Relaxed structures: Nb3VO8

In Nb3VO8, every V atom was replaced by Ti, Ta or W. Each began in the structure of Nb3VO8, and the atoms and the lattice relaxed within its symmetry.

Nb3TiO8 (Cmmm), relaxed in r2SCAN:
{"group": "Cmmm", "cell": {"a": 6.747, "b": 6.867, "c": 5.936}, "sites": [["Nb", "2d", 0, 0, 0.5], ["Nb", "4l", 0, 0.5, 0.2266], ["O", "4i", 0, 0.2782, 0], ["O", "4j", 0, 0.2927, 0.5], ["O", "8o", 0.203, 0, 0.2515], ["Ti", "2a", 0, 0, 0]]}

Nb3TiO8 (Cmmm), relaxed in PBEsol:
{"group": "Cmmm", "cell": {"a": 6.758, "b": 6.845, "c": 5.888}, "sites": [["Nb", "2d", 0, 0, 0.5], ["Nb", "4l", 0, 0.5, 0.2375], ["O", "4i", 0, 0.2856, 0], ["O", "4j", 0, 0.2945, 0.5], ["O", "8o", 0.2019, 0, 0.2505], ["Ti", "2a", 0, 0, 0]]}

Nb3TaO8 (Cmmm), unstable to distortion according to a learned potential, relaxed in r2SCAN:
{"group": "Cmmm", "cell": {"a": 6.864, "b": 6.972, "c": 5.923}, "sites": [["Nb", "2d", 0, 0, 0.5], ["Nb", "4l", 0, 0.5, 0.2722], ["O", "4i", 0, 0.2897, 0], ["O", "4j", 0, 0.2785, 0.5], ["O", "8o", 0.2078, 0, 0.2392], ["Ta", "2a", 0, 0, 0]]}

Nb3TaO8 (Cmmm), held on the lattice of Nb3VO8, relaxed in r2SCAN:
{"group": "Cmmm", "cell": {"a": 6.706, "b": 6.768, "c": 6.066}, "sites": [["Nb", "2d", 0, 0, 0.5], ["Nb", "4l", 0, 0.5, 0.2749], ["O", "4i", 0, 0.2941, 0], ["O", "4j", 0, 0.2795, 0.5], ["O", "8o", 0.2048, 0, 0.2371], ["Ta", "2a", 0, 0, 0]]}
